Relaxed structures: SrTiF6

Films of SrTiF6 with (11-20) faces were cut to different thicknesses. Each has the bulk's composition, and bare surfaces. Indices refer to the conventional cell of the ordered crystal (R-3m). The in-plane lattice was held at the bulk's, and all atoms relaxed.

The (11-20) surface of SrTiF6 (R-3m), 3.6 Å film, relaxed in HSE06:
8
Lattice="4.7792 0.0068 0 -1.3239 6.1355 0 0 0 15.5745" pbc="T T F"
F 3.289 1.044 6.527
F 0.166 5.098 6.527
Ti 2.39 0.003 7.787
F 1.11 1.401 7.787
Sr -0.662 3.068 7.787
F 2.345 4.741 7.787
F 3.289 1.044 9.048
F 0.166 5.098 9.048

The (11-20) surface of SrTiF6 (R-3m), 3.6 Å film, relaxed in PBEsol:
8
Lattice="4.7373 0.0002 0 -1.3207 6.0732 0 0 0 15.5745" pbc="T T F"
F 3.292 1.021 6.52
F 0.125 5.052 6.52
Ti 2.369 0 7.787
F 1.119 1.429 7.787
Sr -0.66 3.037 7.787
F 2.298 4.644 7.787
F 3.292 1.021 9.054
F 0.125 5.052 9.054

The (11-20) surface of SrTiF6 (R-3m), 3.6 Å film, relaxed in r2SCAN:
8
Lattice="4.743 0.0033 0 -1.3182 6.0846 0 0 0 15.5745" pbc="T T F"
F 3.345 0.975 6.522
F 0.08 5.113 6.522
Ti 2.372 0.002 7.787
F 1.194 1.498 7.787
Sr -0.659 3.042 7.787
F 2.231 4.59 7.787
F 3.345 0.975 9.052
F 0.08 5.113 9.052

The (11-20) surface of SrTiF6 (R-3m), 7.2 Å film, relaxed in HSE06:
16
Lattice="4.7792 0.0068 0 -1.3239 6.1355 0 0 0 19.1499" pbc="T T F"
F 3.454 0.972 6.429
F 0.002 5.171 6.429
Ti 2.39 0.003 7.521
F 1.322 1.549 7.613
F 2.133 4.594 7.613
Sr -0.662 3.068 8.128
F 3.463 0.739 8.961
F -0.007 5.403 8.961
F 0.655 2.335 10.189
F 2.801 3.807 10.189
Sr 0 0 11.021
F 2.795 1.526 11.537
F 0.66 4.617 11.537
Ti 1.728 3.071 11.629
F 0.664 2.103 12.721
F 2.792 4.039 12.721

The (11-20) surface of SrTiF6 (R-3m), 7.2 Å film, relaxed in PBEsol:
16
Lattice="4.7373 0.0002 0 -1.3207 6.0732 0 0 0 19.1499" pbc="T T F"
F 3.447 0.971 6.443
F -0.031 5.102 6.443
Ti 2.369 0 7.531
F 1.309 1.555 7.619
F 2.108 4.518 7.619
Sr -0.66 3.037 8.137
F 3.444 0.725 8.98
F -0.027 5.348 8.98
F 0.633 2.312 10.17
F 2.783 3.762 10.17
Sr 0 0 11.013
F 2.768 1.481 11.53
F 0.649 4.592 11.53
Ti 1.708 3.037 11.619
F 0.63 2.066 12.707
F 2.787 4.008 12.707

The (11-20) surface of SrTiF6 (R-3m), 7.2 Å film, relaxed in r2SCAN:
16
Lattice="4.743 0.0033 0 -1.3182 6.0846 0 0 0 19.1499" pbc="T T F"
F 3.473 0.946 6.447
F -0.049 5.142 6.447
Ti 2.372 0.002 7.54
F 1.344 1.581 7.622
F 2.08 4.507 7.622
Sr -0.659 3.042 8.107
F 3.457 0.714 8.982
F -0.032 5.374 8.982
F 0.627 2.331 10.168
F 2.797 3.757 10.168
Sr 0 0 11.042
F 2.739 1.465 11.528
F 0.685 4.623 11.528
Ti 1.712 3.044 11.609
F 0.611 2.1 12.703
F 2.814 3.988 12.703

The (11-20) surface of SrTiF6 (R-3m), 10.7 Å film, relaxed in HSE06:
24
Lattice="4.7792 0.0068 0 -1.3239 6.1355 0 0 0 22.7252" pbc="T T F"
F 3.458 0.963 6.423
F -0.002 5.179 6.423
Ti 2.39 0.003 7.557
F 1.35 1.581 7.587
F 2.105 4.561 7.587
Sr -0.662 3.068 7.908
F 3.48 0.72 8.943
F -0.025 5.422 8.943
F 0.55 2.399 10.088
F 2.906 3.743 10.088
Sr 0 0 11.363
F 2.533 1.4 11.363
Ti 1.728 3.071 11.363
F 0.922 4.743 11.363
F 0.55 2.399 12.637
F 2.906 3.743 12.637
F 3.48 0.72 13.782
F -0.025 5.422 13.782
Sr -0.662 3.068 14.818
F 1.35 1.581 15.139
F 2.105 4.561 15.139
Ti 2.39 0.003 15.169
F 3.458 0.963 16.302
F -0.002 5.179 16.302

The (11-20) surface of SrTiF6 (R-3m), 10.7 Å film, relaxed in PBEsol:
24
Lattice="4.7373 0.0002 0 -1.3207 6.0732 0 0 0 22.7252" pbc="T T F"
F 3.455 0.956 6.464
F -0.038 5.117 6.464
Ti 2.369 0 7.596
F 1.347 1.594 7.62
F 2.069 4.479 7.62
Sr -0.66 3.037 7.94
F 3.471 0.696 8.99
F -0.054 5.378 8.99
F 0.525 2.365 10.085
F 2.891 3.709 10.085
Sr 0 0 11.363
F 2.51 1.359 11.363
Ti 1.708 3.037 11.363
F 0.906 4.714 11.363
F 0.525 2.365 12.64
F 2.891 3.709 12.64
F 3.471 0.696 13.735
F -0.054 5.378 13.735
Sr -0.66 3.037 14.785
Ti 2.369 0 15.129
F 1.347 1.594 15.105
F 2.069 4.479 15.105
F 3.455 0.956 16.261
F -0.038 5.117 16.261

The (11-20) surface of SrTiF6 (R-3m), 10.7 Å film, relaxed in r2SCAN:
24
Lattice="4.743 0.0033 0 -1.3182 6.0846 0 0 0 22.7252" pbc="T T F"
F 3.483 0.924 6.474
F -0.058 5.164 6.474
Ti 2.372 0.002 7.611
F 1.389 1.62 7.632
F 2.036 4.468 7.632
Sr -0.659 3.042 7.932
F 3.486 0.682 9.002
F -0.061 5.406 9.002
F 0.525 2.38 10.084
F 2.9 3.707 10.084
Sr 0 0 11.363
F 2.501 1.36 11.363
Ti 1.712 3.044 11.363
F 0.924 4.728 11.363
F 0.525 2.38 12.641
F 2.9 3.707 12.641
F 3.486 0.682 13.723
F -0.061 5.406 13.723
Sr -0.659 3.042 14.793
Ti 2.372 0.002 15.114
F 1.389 1.62 15.093
F 2.036 4.468 15.093
F 3.483 0.924 16.251
F -0.058 5.164 16.251

The (11-20) surface of SrTiF6 (R-3m), 14.3 Å film, relaxed in HSE06:
32
Lattice="4.7792 0.0068 0 -1.3239 6.1355 0 0 0 26.3005" pbc="T T F"
F 3.461 0.957 6.38
F -0.005 5.185 6.38
Ti 2.39 0.003 7.497
F 1.356 1.579 7.564
F 2.099 4.563 7.564
Sr -0.662 3.068 7.959
F 3.49 0.713 8.903
F -0.035 5.43 8.903
F 0.545 2.404 10.094
F 2.91 3.738 10.094
Sr 0 0 11.103
F 2.493 1.378 11.331
F 0.963 4.765 11.331
Ti 1.728 3.071 11.429
F 0.533 2.456 12.663
F 2.923 3.686 12.663
F 3.585 0.619 13.638
F -0.129 5.524 13.638
Ti 2.39 0.003 14.872
F 1.625 1.697 14.97
F 1.831 4.445 14.97
Sr -0.662 3.068 15.198
F 3.572 0.67 16.206
F -0.117 5.472 16.206
F 0.627 2.362 17.398
F 2.828 3.78 17.398
Sr 0 0 18.342
F 2.761 1.496 18.737
F 0.694 4.647 18.737
Ti 1.728 3.071 18.803
F 0.657 2.118 19.921
F 2.799 4.025 19.921

The (11-20) surface of SrTiF6 (R-3m), 14.3 Å film, relaxed in PBEsol (doubtful: this method may have relaxed the cell to another structure than the given one):
32
Lattice="4.7373 0.0002 0 -1.3207 6.0732 0 0 0 26.3005" pbc="T T F"
F 3.447 0.97 5.908
F -0.03 5.103 5.908
Ti 2.369 0 6.999
F 1.313 1.558 7.083
F 2.104 4.515 7.083
Sr -0.66 3.037 7.587
F 3.448 0.721 8.443
F -0.032 5.353 8.443
F 0.619 2.313 9.631
F 2.798 3.76 9.631
Sr 0 0 10.5
F 2.734 1.463 10.971
F 0.683 4.61 10.971
Ti 1.708 3.037 11.062
F 0.617 2.114 12.179
F 2.799 3.959 12.179
F 3.46 0.922 14.121
F -0.043 5.151 14.121
Ti 2.369 0 15.239
F 1.343 1.574 15.329
F 2.074 4.499 15.329
Sr -0.66 3.037 15.8
F 3.458 0.724 16.67
F -0.042 5.35 16.67
F 0.629 2.316 17.857
F 2.788 3.757 17.857
Sr 0 0 18.713
F 2.764 1.479 19.218
F 0.652 4.595 19.218
Ti 1.708 3.037 19.302
F 0.63 2.067 20.393
F 2.787 4.007 20.393

The (11-20) surface of SrTiF6 (R-3m), 14.3 Å film, relaxed in r2SCAN:
32
Lattice="4.743 0.0033 0 -1.3182 6.0846 0 0 0 26.3005" pbc="T T F"
F 3.478 0.929 6.451
F -0.053 5.159 6.451
Ti 2.372 0.002 7.575
F 1.38 1.611 7.63
F 2.044 4.477 7.63
Sr -0.659 3.042 7.992
F 3.486 0.687 8.98
F -0.061 5.401 8.98
F 0.522 2.385 10.123
F 2.902 3.703 10.123
Sr 0 0 11.181
F 2.461 1.339 11.362
Ti 1.712 3.044 11.449
F 0.964 4.749 11.362
F 0.506 2.441 12.697
F 2.918 3.647 12.697
F 3.578 0.605 13.603
F -0.153 5.483 13.603
Ti 2.372 0.002 14.851
F 1.623 1.707 14.938
F 1.802 4.381 14.938
Sr -0.659 3.042 15.119
F 3.562 0.66 16.178
F -0.137 5.428 16.178
F 0.598 2.358 17.321
F 2.827 3.729 17.321
Sr 0 0 18.309
F 2.703 1.435 18.67
Ti 1.712 3.044 18.726
F 0.721 4.653 18.67
F 0.606 2.117 19.849
F 2.819 3.971 19.849
